Relaxed structures: RuGa2

In RuGa2 at 3 GPa, every Ga atom was replaced by Al or In. Each began in the structure of RuGa2, and the atoms and the lattice relaxed at 3 GPa within its symmetry.

RuGa2 (Fddd), at 3 GPa, relaxed in LDA (VASP):
{"group": "Fddd", "origin": 2, "cell": {"a": 4.653, "b": 8.027, "c": 8.577}, "sites": [["Ga", "16f", 0.125, 0.2938, 0.125], ["Ru", "8b", 0.125, 0.125, 0.625]]}

RuGa2 (Fddd), at 3 GPa, relaxed in mBEEF (VASP):
{"group": "Fddd", "origin": 2, "cell": {"a": 4.677, "b": 8.076, "c": 8.638}, "sites": [["Ga", "16f", 0.125, 0.2955, 0.125], ["Ru", "8b", 0.125, 0.125, 0.625]]}

RuGa2 (Fddd), at 3 GPa, relaxed in HSEsol (our DFT code):
{"group": "Fddd", "origin": 2, "cell": {"a": 4.658, "b": 8.037, "c": 8.587}, "sites": [["Ga", "16f", 0.125, 0.2945, 0.125], ["Ru", "8b", 0.125, 0.125, 0.625]]}

RuAl2 (Fddd), at 3 GPa, relaxed in r2SCAN (our DFT code):
{"group": "Fddd", "origin": 2, "cell": {"a": 4.682, "b": 7.931, "c": 8.743}, "sites": [["Al", "16f", 0.125, 0.2958, 0.125], ["Ru", "8b", 0.125, 0.125, 0.625]]}

RuAl2 (Fddd), at 3 GPa, relaxed in PBEsol (our DFT code):
{"group": "Fddd", "origin": 2, "cell": {"a": 4.676, "b": 7.926, "c": 8.731}, "sites": [["Al", "16f", 0.125, 0.2958, 0.125], ["Ru", "8b", 0.125, 0.125, 0.625]]}

RuAl2 (Fddd), at 3 GPa, relaxed in LDA (VASP):
{"group": "Fddd", "origin": 2, "cell": {"a": 4.65, "b": 7.887, "c": 8.683}, "sites": [["Al", "16f", 0.125, 0.2958, 0.125], ["Ru", "8b", 0.125, 0.125, 0.625]]}

RuAl2 (Fddd), at 3 GPa, relaxed in mBEEF (VASP):
{"group": "Fddd", "origin": 2, "cell": {"a": 4.672, "b": 7.906, "c": 8.694}, "sites": [["Al", "16f", 0.125, 0.296, 0.125], ["Ru", "8b", 0.125, 0.125, 0.625]]}

RuAl2 (Fddd), at 3 GPa, relaxed in HSE06 (our DFT code):
{"group": "Fddd", "origin": 2, "cell": {"a": 4.667, "b": 7.919, "c": 8.711}, "sites": [["Al", "16f", 0.125, 0.2962, 0.125], ["Ru", "8b", 0.125, 0.125, 0.625]]}

RuIn2 (Fddd), at 3 GPa, relaxed in r2SCAN (our DFT code):
{"group": "Fddd", "origin": 2, "cell": {"a": 5.17, "b": 8.775, "c": 9.466}, "sites": [["In", "16f", 0.125, 0.3, 0.125], ["Ru", "8b", 0.125, 0.125, 0.625]]}

RuIn2 (Fddd), at 3 GPa, relaxed in PBEsol (our DFT code):
{"group": "Fddd", "origin": 2, "cell": {"a": 5.141, "b": 8.712, "c": 9.425}, "sites": [["In", "16f", 0.125, 0.2996, 0.125], ["Ru", "8b", 0.125, 0.125, 0.625]]}

RuIn2 (Fddd), at 3 GPa, relaxed in LDA (VASP):
{"group": "Fddd", "origin": 2, "cell": {"a": 5.097, "b": 8.651, "c": 9.363}, "sites": [["In", "16f", 0.125, 0.2993, 0.125], ["Ru", "8b", 0.125, 0.125, 0.625]]}

RuIn2 (Fddd), at 3 GPa, relaxed in mBEEF (VASP):
{"group": "Fddd", "origin": 2, "cell": {"a": 5.143, "b": 8.746, "c": 9.427}, "sites": [["In", "16f", 0.125, 0.2997, 0.125], ["Ru", "8b", 0.125, 0.125, 0.625]]}

RuIn2 (Fddd), at 3 GPa, relaxed in r2SCAN+SOC (our DFT code):
{"group": "Fddd", "origin": 2, "cell": {"a": 5.167, "b": 8.774, "c": 9.465}, "sites": [["In", "16f", 0.125, 0.2999, 0.125], ["Ru", "8b", 0.125, 0.125, 0.625]]}

RuIn2 (Fddd), at 3 GPa, relaxed in HSE06 (our DFT code):
{"group": "Fddd", "origin": 2, "cell": {"a": 5.16, "b": 8.744, "c": 9.429}, "sites": [["In", "16f", 0.125, 0.3004, 0.125], ["Ru", "8b", 0.125, 0.125, 0.625]]}

RuIn2 (Fddd), at 3 GPa, relaxed in HSEsol (our DFT code):
{"group": "Fddd", "origin": 2, "cell": {"a": 5.107, "b": 8.658, "c": 9.362}, "sites": [["In", "16f", 0.125, 0.2999, 0.125], ["Ru", "8b", 0.125, 0.125, 0.625]]}
